Relaxed structures: Al2AsSb

In Al2AsSb, every Al atom was replaced by B, Ga or In. Each began in the structure of Al2AsSb, and the atoms and the lattice relaxed within its symmetry.

Ga2AsSb (Cm), relaxed in PBEsol (VASP):
{"group": "Cm", "cell": {"a": 5.943, "b": 5.318, "c": 5.999, "beta": 119.56}, "sites": [["As", "2a", 0.4828, 0.5, 0.4574], ["Ga", "2a", 0.0355, 0.5, 0.436], ["Ga", "2a", 0.4569, 0, 0.8511], ["Sb", "2a", 0.0248, 0, 0.0055]]}

In2AsSb (Cm), relaxed in PBEsol (VASP):
{"group": "Cm", "cell": {"a": 6.348, "b": 5.682, "c": 6.286, "beta": 119.57}, "sites": [["As", "2a", 0.4924, 0.5, 0.4523], ["In", "2a", 0.039, 0.5, 0.4213], ["In", "2a", 0.4574, 0, 0.8647], ["Sb", "2a", 0.0112, 0, 0.0117]]}

Ga2AsSb (Cm), held on the lattice of Al2AsSb, relaxed in PBEsol (VASP):
{"group": "Cm", "cell": {"a": 5.938, "b": 5.291, "c": 5.88, "beta": 118.03}, "sites": [["As", "2a", 0.0327, 0.5, 0.5561], ["Ga", "2a", 0.0933, 0, 0.5496], ["Ga", "2a", 0.0987, 0.5, 0.1479], ["Sb", "2a", 0.0254, 0, 0.9965]]}
